Relaxed structures: AsS2

In AsS2, one S atom in 16 (site 8 of 8) was replaced by Mo, Ru or Pd. All runs used one cell of 24 atoms, in which the atoms and the lattice relaxed.

AsS2 (P21), relaxed in vdW-DF3-opt1 (Quantum ESPRESSO):
{"group": "P2_1", "cell": {"a": 6.982, "b": 9.864, "c": 7.725, "beta": 106.21}, "sites": [["As", "2a", 0.0124, 0.0076, 0.3727], ["As", "2a", 0.0969, 0.5168, 0.1552], ["As", "2a", 0.2948, 0.2864, 0.9461], ["As", "2a", 0.3976, 0.2905, 0.4691], ["S", "2a", 0.0582, 0.2831, 0.6563], ["S", "2a", 0.0604, 0.2865, 0.1206], ["S", "2a", 0.238, 0.9849, 0.6676], ["S", "2a", 0.26, 0.0063, 0.2084], ["S", "2a", 0.3202, 0.5162, 0.9728], ["S", "2a", 0.3232, 0.5156, 0.4453], ["S", "2a", 0.3597, 0.793, 0.6957], ["S", "2a", 0.3822, 0.8141, 0.2336]]}

Mo substituting for S (site 8 of 8) in AsS2 (P21), 1 in 16, relaxed in r2SCAN+rVV10 (our DFT code):
24
Lattice="-6.9678 -0.0405 -0.0373 2.1442 0.0275 -7.5122 -0.0629 -10.2732 0.0187" pbc="T T T"
S -0.057 -5.143 -7.311
As -0.834 -7.251 -7.169
S -4.868 -2.162 -6.7
As -4.757 -10.213 -6.408
Mo -3.024 -6.717 -6.045
S -3.006 -4.643 -6.008
S -1.144 -2.071 -5.2
S -5.28 -7.325 -5.007
S -0.359 -0.191 -5.001
S -3.767 -10.156 -4.281
As -5.638 -5.287 -4.308
As -3.149 -2.037 -4.028
As -1.856 -7.436 -3.825
S -0.892 -5.408 -3.228
As 0.397 -10.204 -2.809
S -6.017 -2.16 -2.623
S -4.211 -5.234 -2.465
S -3.599 -7.162 -2.238
S -2.348 -1.831 -1.865
S -1.626 -10.225 -1.619
As -0.213 -5.293 -0.903
S -6.386 -7.363 -0.642
As -5.079 -2.159 -0.522
S -4.948 -10.205 -0.21

Mo substituting for S (site 8 of 8) in AsS2 (P21), 1 in 16, relaxed in rVV10 (our DFT code):
24
Lattice="-7.0202 -0.0357 -0.0132 2.1867 0.0566 -7.6491 -0.0563 -10.3024 0.061" pbc="T T T"
S -0.064 -5.105 -7.405
As -0.817 -7.285 -7.219
S -4.838 -2.177 -6.784
As -4.798 -10.213 -6.468
Mo -3.072 -6.73 -6.135
S -2.98 -4.63 -6.123
S -1.099 -2.059 -5.281
S -5.337 -7.34 -5.079
S -0.333 -0.142 -5.079
As -5.722 -5.254 -4.365
S -3.768 -10.139 -4.271
As -3.157 -2.037 -4.066
As -1.89 -7.505 -3.874
S -0.934 -5.391 -3.301
As 0.493 -10.2 -2.791
S -6.006 -2.176 -2.627
S -4.246 -5.226 -2.483
S -3.66 -7.192 -2.256
S -2.303 -1.844 -1.849
S -1.592 -10.229 -1.554
As -0.247 -5.271 -0.906
S -6.443 -7.383 -0.624
As -5.022 -2.15 -0.481
S -4.962 -10.173 -0.138

Ru substituting for S (site 8 of 8) in AsS2 (P21), 1 in 16, spin-polarized, relaxed in r2SCAN+rVV10 (our DFT code):
24
Lattice="-7.0026 -0.1648 -0.0275 2.1498 0.8529 -7.2579 -0.2156 -10.3038 1.0459" pbc="T T T"
Ru -3.11 -6.637 -5.878
S -4.829 -1.543 -5.894
S -3.06 -9.282 -5.584
S -3.334 -4.456 -5.489
S -5.334 -6.774 -4.899
S -1.173 -1.668 -4.509
As -5.327 -4.624 -4.297
As -5.001 -9.675 -4.243
S -0.446 0.211 -4.14
As -1.872 -6.959 -3.657
As -3.156 -1.795 -3.3
S -1.077 -4.954 -3.011
S -3.938 -9.919 -2.21
S -3.799 -6.857 -2.195
S -4.383 -4.898 -2.164
S -6.056 -2.147 -1.978
As 0.424 0.223 -1.983
S -2.322 -1.766 -1.132
S -6.616 -7.447 -0.776
As -0.298 -5.164 -0.837
As -5.065 -2.134 0.077
As -3.176 -7.127 0.17
S -1.798 -10.191 0.276
S -2.315 -5.088 0.4

Ru substituting for S (site 8 of 8) in AsS2 (P21), 1 in 16, spin-polarized, relaxed in rVV10 (our DFT code) (doubtful):
24
Lattice="-6.8224 -0.2606 0.0785 2.2171 0.8515 -7.5513 -0.3638 -10.4322 1.0291" pbc="T T T"
Ru -3.073 -6.768 -6.084
S -4.617 -1.686 -6.086
S -3.003 -9.436 -5.776
S -3.282 -4.579 -5.647
S 1.466 -6.675 -5.158
S -1.043 -1.758 -4.635
As -5.037 -9.903 -4.472
As -5.337 -4.736 -4.418
S -0.424 0.194 -4.291
As -1.777 -7.119 -3.768
As -3.111 -1.925 -3.418
S -1.103 -4.995 -3.126
S -3.994 -10.124 -2.362
S -3.676 -7.099 -2.274
S -4.322 -5.135 -2.269
S -5.835 -2.281 -1.924
S -2.242 -1.858 -1.181
As 0.133 -10.2 -1.054
As -0.327 -5.146 -0.891
S -6.454 -7.611 -0.683
S -1.948 -10.348 0.191
As -4.819 -2.212 0.19
S -2.388 -5.087 0.391
As -2.964 -7.305 0.49

Pd substituting for S (site 8 of 8) in AsS2 (P21), 1 in 16, relaxed in r2SCAN+rVV10 (our DFT code):
24
Lattice="-7.2401 -0.2705 -0.1349 2.1248 -0.0074 -7.5049 -0.3906 -9.8402 -0.1284" pbc="T T T"
S -0.543 -4.768 -7.363
As -0.304 -6.975 -6.942
S -5.076 -2.307 -6.846
As -5.282 -9.906 -6.724
S -3.372 -5.755 -5.962
Pd -2.427 -7.832 -5.555
S -1.287 -1.925 -5.363
S -0.941 -9.867 -5.195
As -5.331 -5.278 -5.071
S 0.829 -7.003 -4.955
S -4.37 -9.771 -4.604
As -3.285 -2.066 -4.207
As -2.001 -7.012 -3.324
S -1.614 -4.805 -3.32
As -0.085 -9.679 -2.968
S -4.97 -5.3 -2.778
S -6.336 -2.259 -2.838
S -4.112 -7.093 -2.386
S -2.53 -1.814 -2.013
S -2.131 -9.794 -1.827
As -0.769 -4.724 -1.182
S -0.423 -6.932 -0.868
As -5.349 -2.278 -0.736
S -5.516 -9.872 -0.557

Pd substituting for S (site 8 of 8) in AsS2 (P21), 1 in 16, relaxed in rVV10 (our DFT code):
24
Lattice="-7.3104 -0.3043 -0.1264 2.1555 -0.0255 -7.5424 -0.4368 -9.9159 -0.1642" pbc="T T T"
S -0.595 -4.788 -7.393
As -0.48 -7.049 -7.01
As -5.403 -10.037 -6.783
S -5.008 -2.429 -6.807
S -3.543 -5.816 -6.082
Pd -2.559 -7.941 -5.66
S -1.259 -1.991 -5.416
S -0.957 -9.98 -5.301
As -5.52 -5.348 -5.109
S 0.748 -7.11 -5.012
S -4.416 -9.828 -4.638
As -3.3 -2.113 -4.202
S -1.697 -4.815 -3.402
As -2.044 -7.077 -3.348
As -0.004 -9.78 -3.011
S -5.088 -5.372 -2.767
S -6.299 -2.362 -2.827
S -4.21 -7.184 -2.365
S -2.475 -1.838 -1.961
S -2.103 -9.871 -1.811
As -0.806 -4.751 -1.231
S -0.486 -7.024 -1.027
As -5.254 -2.31 -0.676
S -5.612 -9.916 -0.608

Pd substituting for S (site 8 of 8) in AsS2 (P21), 1 in 16, relaxed in vdW-DF3-opt1 (Quantum ESPRESSO):
24
Lattice="-7.0666 -0.2696 -0.0849 2.1237 -0.0305 -7.3489 -0.3831 -9.7206 -0.1541" pbc="T T T"
S -0.511 -4.702 -7.193
As -0.461 -6.955 -6.872
As -5.236 -9.788 -6.583
S -4.848 -2.364 -6.573
S -3.372 -5.677 -5.921
Pd -2.47 -7.82 -5.534
S -1.206 -1.961 -5.299
S -0.879 -9.754 -5.172
S 0.773 -7.006 -4.865
As -5.347 -5.195 -4.941
S -4.221 -9.594 -4.454
As -3.229 -2.094 -4.076
As -1.877 -6.951 -3.254
S -1.56 -4.697 -3.338
As 0.132 -9.536 -2.888
S -6.061 -2.293 -2.721
S -4.857 -5.198 -2.629
S -4.028 -7.023 -2.24
S -2.355 -1.817 -1.858
S -1.979 -9.643 -1.714
As -0.672 -4.646 -1.18
S -0.385 -6.915 -1.034
S -5.377 -9.676 -0.563
As -5.019 -2.257 -0.577
